Relaxed structures: HfPtSi

One point defect at a time was put into HfPtSi: Pt-on-Si antisite; Hf interstitial. The perfect cell has 24 atoms. Its lattice was held, and the atoms relaxed.

A neutral Pt-on-Si antisite in HfPtSi (Pnma), 24-atom cell, relaxed in PBE (VASP):
24
Lattice="-6.5878 3.9077 0 6.5878 3.9077 0 0 -3.9077 -7.5666" pbc="T T T"
Pt -2.201 0.977 -7.118
Pt 4.302 0.977 -7.025
Si 1.758 0.977 -6.651
Pt -4.886 0.977 -6.612
Hf -0.155 -0.975 -6.192
Hf -0.155 2.929 -6.192
Hf -3.496 2.892 -5.155
Hf 3.091 2.969 -5.155
Si -1.582 0.977 -4.733
Si 5 0.977 -4.679
Pt 0.962 0.977 -4.296
Pt 0.873 4.885 -4.093
Pt -1.007 -0.946 -3.27
Pt -1.007 2.899 -3.27
Si -5.028 2.944 -2.892
Si 1.559 2.917 -2.892
Hf -3.111 0.977 -2.478
Hf 3.454 0.977 -2.443
Hf 0.227 0.977 -1.292
Hf 0.173 4.885 -1.328
Si -1.72 2.901 -0.917
Si 4.868 2.961 -0.917
Pt -4.254 2.832 -0.6
Pt 2.334 3.029 -0.6

A neutral Hf interstitial in HfPtSi (Pnma), 24-atom cell, relaxed in PBE (VASP):
25
Lattice="-6.5878 3.9077 0 6.5878 3.9077 0 0 -3.9077 -7.5666" pbc="T T T"
Pt 4.418 0.946 -7.056
Pt -2.17 1.007 -7.056
Si -4.868 0.968 -6.76
Si 1.719 0.985 -6.76
Hf -0.122 2.931 -6.275
Hf -0.118 -0.977 -6.194
Hf 3.282 2.931 -5.511
Hf -3.339 2.931 -5.126
Si 5.166 0.948 -4.697
Si -1.422 1.006 -4.697
Pt 1.143 1.024 -4.437
Pt 1.143 4.838 -4.437
Pt -0.775 2.931 -3.386
Pt 4.996 2.931 -3.367
Si -5.138 2.931 -3.186
Hf 2.081 2.931 -2.995
Hf -3.034 1.344 -2.447
Hf -3.034 4.518 -2.447
Hf 0.087 0.572 -1.542
Hf 0.087 5.289 -1.542
Si 0.439 2.931 -1.171
Si 4.689 2.931 -1.014
Si -1.805 2.931 -0.764
Pt -4.382 2.931 -0.56
Pt 2.537 2.931 -0.227
